Relaxed structures: LiNbO3

The amount of Si in LiNbO3 was varied, by putting it in place of one Li atom in cells of 40 and 20 atoms. In each cell the atoms and the lattice relaxed.

LiNbO3 (R3c), relaxed in HISS:
{"group": "R3c", "cell": {"a": 5.113, "c": 13.765}, "sites": [["Li", "6a", 0, 0, 0.001], ["Nb", "6a", 0, 0, 0.2826], ["O", "18b", 0.0095, 0.3817, 0.0519]]}

Si substituting for Li in LiNbO3 (R3c), 12.5% Si, spin-polarized, relaxed in r2SCAN:
{"group": "R3", "cell": {"a": 10.232, "c": 13.919}, "sites": [["Li", "3a", 0, 0, 0.506], ["Li", "9b", 0.1622, 0.3382, 0.8199], ["Li", "9b", 0.1639, 0.3425, 0.33], ["Nb", "3a", 0, 0, 0.222], ["Nb", "3a", 0, 0, 0.7157], ["Nb", "9b", 0.1625, 0.8241, 0.0449], ["Nb", "9b", 0.1635, 0.3338, 0.5461], ["O", "9b", 0.0083, 0.6839, 0.4508], ["O", "9b", 0.0111, 0.1437, 0.107], ["O", "9b", 0.0148, 0.3644, 0.6153], ["O", "9b", 0.022, 0.8568, 0.615], ["O", "9b", 0.1391, 0.4705, 0.1222], ["O", "9b", 0.1535, 0.1487, 0.9593], ["O", "9b", 0.1688, 0.1583, 0.2853], ["O", "9b", 0.172, 0.0197, 0.7784], ["Si", "3a", 0, 0, 0.0198]]}

Si substituting for Li in LiNbO3 (R3c), 12.5% Si, spin-polarized, relaxed in PBEsol (doubtful):
{"group": "R3", "cell": {"a": 10.217, "c": 13.919}, "sites": [["Li", "3a", 0, 0, 0.5045], ["Li", "9b", 0.1624, 0.3356, 0.8141], ["Li", "9b", 0.1663, 0.3442, 0.3301], ["Nb", "3a", 0, 0, 0.2197], ["Nb", "3a", 0, 0, 0.7082], ["Nb", "9b", 0.1632, 0.8238, 0.0435], ["Nb", "9b", 0.1641, 0.3386, 0.544], ["O", "9b", 0.0068, 0.687, 0.4539], ["O", "9b", 0.0115, 0.1447, 0.1074], ["O", "9b", 0.013, 0.3169, 0.9508], ["O", "9b", 0.025, 0.8573, 0.617], ["O", "9b", 0.1395, 0.4696, 0.1224], ["O", "9b", 0.1546, 0.1502, 0.9607], ["O", "9b", 0.1704, 0.1557, 0.286], ["O", "9b", 0.1716, 0.0229, 0.7811], ["Si", "3a", 0, 0, 0.0204]]}

Si substituting for Li in LiNbO3 (R3c), 12.5% Si, spin-polarized, relaxed in r2SCAN+rVV10:
{"group": "R3", "cell": {"a": 10.198, "c": 13.874}, "sites": [["Li", "3a", 0, 0, 0.5056], ["Li", "9b", 0.1618, 0.3382, 0.821], ["Li", "9b", 0.1636, 0.3426, 0.3304], ["Nb", "3a", 0, 0, 0.2219], ["Nb", "3a", 0, 0, 0.7157], ["Nb", "9b", 0.1625, 0.8238, 0.0448], ["Nb", "9b", 0.164, 0.3335, 0.5461], ["O", "9b", 0.0075, 0.6581, 0.1174], ["O", "9b", 0.0104, 0.1437, 0.1069], ["O", "9b", 0.0142, 0.364, 0.615], ["O", "9b", 0.0204, 0.8557, 0.6151], ["O", "9b", 0.1403, 0.4721, 0.1221], ["O", "9b", 0.1533, 0.149, 0.9588], ["O", "9b", 0.169, 0.1597, 0.285], ["O", "9b", 0.1724, 0.0191, 0.7784], ["Si", "3a", 0, 0, 0.0196]]}

Si substituting for Li in LiNbO3 (R3c), 12.5% Si, spin-polarized, relaxed in HSE06:
{"group": "R3", "cell": {"a": 10.211, "c": 13.931}, "sites": [["Li", "3a", 0, 0, 0.5094], ["Li", "9b", 0.164, 0.3377, 0.8187], ["Li", "9b", 0.1658, 0.3438, 0.3288], ["Nb", "3a", 0, 0, 0.2229], ["Nb", "3a", 0, 0, 0.7161], ["Nb", "9b", 0.1661, 0.3359, 0.5469], ["Nb", "9b", 0.1664, 0.8272, 0.0459], ["O", "9b", 0.0069, 0.6857, 0.4471], ["O", "9b", 0.012, 0.3658, 0.6164], ["O", "9b", 0.0136, 0.1447, 0.1088], ["O", "9b", 0.0255, 0.8599, 0.6153], ["O", "9b", 0.1421, 0.4697, 0.1213], ["O", "9b", 0.1522, 0.149, 0.9616], ["O", "9b", 0.1694, 0.1572, 0.283], ["O", "9b", 0.1717, 0.0207, 0.7786], ["Si", "3a", 0, 0, 0.0198]]}

Si substituting for Li in LiNbO3 (R3c), 12.5% Si, spin-polarized, relaxed in HISS:
{"group": "R3", "cell": {"a": 10.175, "c": 13.894}, "sites": [["Li", "3a", 0, 0, 0.5088], ["Li", "9b", 0.1644, 0.3372, 0.8187], ["Li", "9b", 0.1668, 0.3441, 0.329], ["Nb", "3a", 0, 0, 0.2231], ["Nb", "3a", 0, 0, 0.7152], ["Nb", "9b", 0.1668, 0.3367, 0.547], ["Nb", "9b", 0.1677, 0.8281, 0.046], ["O", "9b", 0.0053, 0.6845, 0.4463], ["O", "9b", 0.0104, 0.3653, 0.6168], ["O", "9b", 0.0142, 0.145, 0.1093], ["O", "9b", 0.0252, 0.8598, 0.6159], ["O", "9b", 0.1446, 0.4722, 0.1201], ["O", "9b", 0.1511, 0.1493, 0.9623], ["O", "9b", 0.1701, 0.1574, 0.2825], ["O", "9b", 0.1719, 0.0213, 0.7791], ["Si", "3a", 0, 0, 0.0195]]}

Si substituting for Li in LiNbO3 (R3c), 25% Si, spin-polarized, relaxed in r2SCAN:
20
Lattice="2.5599 4.4338 0 -2.5599 4.4338 0 0 2.9559 9.2963" pbc="T T T"
O -0.697 4.384 0.721
O 1.672 6.072 0.721
O -0.975 7.28 0.721
Nb 0 5.912 1.536
Li 0 2.956 2.451
O 0.777 4.727 3.178
O -1.414 5.831 3.178
O 0.637 7.177 3.178
Nb 0 8.868 4.119
Si 0 5.912 4.371
O -0.779 4.593 5.229
O 1.531 5.897 5.229
O -0.752 7.245 5.229
Nb 0 2.956 6.373
Li 0 8.868 7.193
O 0.672 4.384 7.642
O -1.659 6.094 7.642
O 0.987 7.257 7.642
Nb 0 5.912 8.591
Li 0 2.956 9.281

Si substituting for Li in LiNbO3 (R3c), 25% Si, spin-polarized, relaxed in PBEsol:
20
Lattice="2.5546 4.4247 0 -2.5546 4.4247 0 0 2.9498 9.2784" pbc="T T T"
O -0.686 4.377 0.698
O 1.661 6.067 0.698
O -0.976 7.255 0.698
Nb 0 5.9 1.542
Li 0 2.95 2.457
O 0.794 4.717 3.167
O -1.421 5.804 3.167
O 0.628 7.178 3.167
Nb 0 8.849 4.136
Si 0 5.9 4.36
O -0.775 4.567 5.221
O 1.541 5.894 5.221
O -0.766 7.237 5.221
Nb 0 2.95 6.369
Li 0 8.849 7.252
O 0.659 4.371 7.611
O -1.654 6.093 7.611
O 0.994 7.235 7.611
Nb 0 5.9 8.593
Li 0 2.95 9.246

Si substituting for Li in LiNbO3 (R3c), 25% Si, spin-polarized, relaxed in r2SCAN+rVV10:
20
Lattice="2.5528 4.4217 0 -2.5528 4.4217 0 0 2.9478 9.2566" pbc="T T T"
O -0.707 4.366 0.725
O 1.678 6.049 0.725
O -0.972 7.272 0.725
Nb 0 5.896 1.528
Li 0 2.948 2.424
O 0.765 4.705 3.166
O -1.413 5.828 3.166
O 0.648 7.153 3.166
Nb 0 8.843 4.092
Si 0 5.896 4.359
O -0.785 4.584 5.217
O 1.528 5.872 5.217
O -0.743 7.231 5.217
Nb 0 2.948 6.346
Li 0 8.843 7.123
O 0.68 4.37 7.612
O -1.661 6.069 7.612
O 0.981 7.247 7.612
Nb 0 5.896 8.555
Li 0 2.948 9.238

Si substituting for Li in LiNbO3 (R3c), 25% Si, spin-polarized, relaxed in HSE06:
20
Lattice="2.5514 4.4192 0 -2.5514 4.4192 0 0 2.9461 9.3479" pbc="T T T"
Li 0 8.838 0.006
O -0.677 4.366 0.74
O 1.66 6.069 0.74
O -0.983 7.242 0.74
Nb 0 5.892 1.545
Li 0 2.946 2.435
O 0.782 4.717 3.172
O -1.409 5.803 3.172
O 0.627 7.157 3.172
Nb 0 8.838 4.132
Si 0 5.892 4.367
O -0.8 4.593 5.222
O 1.525 5.849 5.222
O -0.725 7.235 5.222
Nb 0 2.946 6.369
Li 0 8.838 7.275
O 0.683 4.39 7.751
O -1.642 6.052 7.751
O 0.959 7.235 7.751
Nb 0 5.892 8.619

Si substituting for Li in LiNbO3 (R3c), 25% Si, spin-polarized, relaxed in HISS:
20
Lattice="2.5429 4.4044 0 -2.5429 4.4044 0 0 2.9363 9.3362" pbc="T T T"
Li 0 0 0.001
O -0.672 4.348 0.746
O 1.656 6.053 0.746
O -0.984 7.217 0.746
Nb 0 5.873 1.546
Li 0 2.936 2.404
O 0.773 4.701 3.16
O -1.401 5.789 3.16
O 0.629 7.128 3.16
Nb 0 8.809 4.109
Si 0 5.873 4.362
O -0.808 4.588 5.204
O 1.517 5.815 5.204
O -0.708 7.215 5.204
Nb 0 2.936 6.36
Li 0 8.809 7.282
O 0.691 4.38 7.762
O -1.638 6.021 7.762
O 0.947 7.217 7.762
Nb 0 5.873 8.614
